BaPb3Se4 (Cmmm)

This crystal was built from SrPb3S4 (Cmmm) by replacing S by Se, then replacing Sr by Ba.

Structure relaxed by HSE06 in our DFT code. Also run on that structure: the hybrid DD-RSH-CAM+SOC (our DFT code). Relaxed separately: r2SCAN (our DFT code) and the machine-learned potential PET-MAD-S 1.6.

Computing times, on virtual CPUs of a shared AMD EPYC server
Method | k-points | One run
HSE06 (our DFT code) | 4×4×6 | 50 s on 4 CPUs
r2SCAN (our DFT code) | 4×4×6 | 62 s on 1 CPU
SCAN (VASP) | 4×4×6 | not given
DD-RSH-CAM+SOC (our DFT code) | 2×2×4 | 3.5 min on 4 CPUs
PET-MAD-S 1.6 | n/a | under 1 s on 1 CPU
One run is the wall time to compute the 8-atom cell from scratch, at fixed geometry with those k-points, plus any analysis of its bands, orbitals and charges, which differs between methods. One run of DD-RSH-CAM+SOC (our DFT code) leaves out the run for its permittivity.

DD-RSH-CAM is a range-separated dielectric-dependent hybrid on PBE, with full exact exchange at short range and a share 1/ε∞ at long range. Its range is here the published mean, and isn't fitted. By the cell's electronic permittivity in r2SCAN, 1/ε∞ is 8.6%.

Orthorhombic, Cmmm (No. 65), with a = 8.905 Å, b = 12.574 Å, c = 4.450 Å
Se 4h (0.260, 0, 1/2), 4i (0, 0.2549, 0)
Ba 2a (0, 0, 0)
Pb 2b (0, 1/2, 0), 4f (1/4, 1/4, 1/2)

Ba has 6 Se at 3.20 to 3.21 Å; Pb has 6 Se at 3.08 to 3.15 Å.

Band gap (eV): HSE06 gives 1.29, r2SCAN gives 1.15, DD-RSH-CAM+SOC gives 0.57
Formation energy (eV/atom): HSE06 gives −1.012, r2SCAN gives −1.091, PET-MAD-S 1.6 gives −1.106
Volume per atom (Å³): HSE06 gives 31.14, r2SCAN gives 31.26, PET-MAD-S 1.6 gives 31.27
Bulk modulus (GPa): PET-MAD-S 1.6 gives 46
Shear modulus (GPa): PET-MAD-S 1.6 gives 24
Debye temperature from elasticity (K): PET-MAD-S 1.6 gives 195
Highest TO phonon at Γ (cm⁻¹): HSE06 gives 153, r2SCAN gives 153, PET-MAD-S 1.6 gives 154

In HSE06 the gap is direct.

At 0 K, HSE06 finds it unstable, with imaginary vibration at the zone centre (down to 47i cm⁻¹), though LDA in our DFT code finds no imaginary vibration at the zone centre.